Relaxed structures: HgS

In HgS, one Hg atom in 18 (site 2 of 3) was replaced by Al, Ga or Sb. All runs used one cell of 36 atoms, in which the atoms and the lattice relaxed.

Al substituting for Hg (site 2 of 3) in HgS (P63mc), 1 in 18, relaxed in PBE:
{"group": "P31m", "cell": {"a": 7.329, "c": 20.656}, "sites": [["Al", "1a", 0, 0, 0.3323], ["Hg", "1a", 0, 0, 0.6729], ["Hg", "2b", "1/3", "2/3", 0.3332], ["Hg", "2b", "1/3", "2/3", 0.6634], ["Hg", "3c", 0, 0.3336, 0.1678], ["Hg", "3c", 0, 0.3365, 0.8333], ["Hg", "3c", 0, 0.6627, 0.0007], ["Hg", "3c", 0, 0.6747, 0.501], ["S", "1a", 0, 0, 0.2207], ["S", "1a", 0, 0, 0.5444], ["S", "2b", "1/3", "2/3", 0.2089], ["S", "2b", "1/3", "2/3", 0.5358], ["S", "3c", 0, 0.3297, 0.044], ["S", "3c", 0, 0.337, 0.7069], ["S", "3c", 0, 0.6683, 0.8753], ["S", "3c", 0, 0.7012, 0.3699]]}

Ga substituting for Hg (site 2 of 3) in HgS (P63mc), 1 in 18, relaxed in PBE:
{"group": "P31m", "cell": {"a": 7.335, "c": 20.667}, "sites": [["Ga", "1a", 0, 0, 0.3323], ["Hg", "1a", 0, 0, 0.6726], ["Hg", "2b", "1/3", "2/3", 0.3332], ["Hg", "2b", "1/3", "2/3", 0.6641], ["Hg", "3c", 0, 0.3343, 0.1676], ["Hg", "3c", 0, 0.3362, 0.8334], ["Hg", "3c", 0, 0.6632, 0.0006], ["Hg", "3c", 0, 0.6739, 0.5012], ["S", "1a", 0, 0, 0.2189], ["S", "1a", 0, 0, 0.5442], ["S", "2b", "1/3", "2/3", 0.2088], ["S", "2b", "1/3", "2/3", 0.5365], ["S", "3c", 0, 0.3301, 0.0436], ["S", "3c", 0, 0.3366, 0.707], ["S", "3c", 0, 0.6681, 0.8752], ["S", "3c", 0, 0.6964, 0.3704]]}

Sb substituting for Hg (site 2 of 3) in HgS (P63mc), 1 in 18, relaxed in PBE:
{"group": "P31m", "cell": {"a": 7.408, "c": 20.76}, "sites": [["Hg", "1a", 0, 0, 0.6689], ["Hg", "2b", "1/3", "2/3", 0.3293], ["Hg", "2b", "1/3", "2/3", 0.67], ["Hg", "3c", 0, 0.3328, 0.8336], ["Hg", "3c", 0, 0.3396, 0.1636], ["Hg", "3c", 0, 0.6642, 0.9985], ["Hg", "3c", 0, 0.6652, 0.5078], ["S", "1a", 0, 0, 0.2096], ["S", "1a", 0, 0, 0.5403], ["S", "2b", "1/3", "2/3", 0.2062], ["S", "2b", "1/3", "2/3", 0.5414], ["S", "3c", 0, 0.3312, 0.0403], ["S", "3c", 0, 0.3329, 0.7074], ["S", "3c", 0, 0.6538, 0.3759], ["S", "3c", 0, 0.6662, 0.8735], ["Sb", "1a", 0, 0, 0.3357]]}
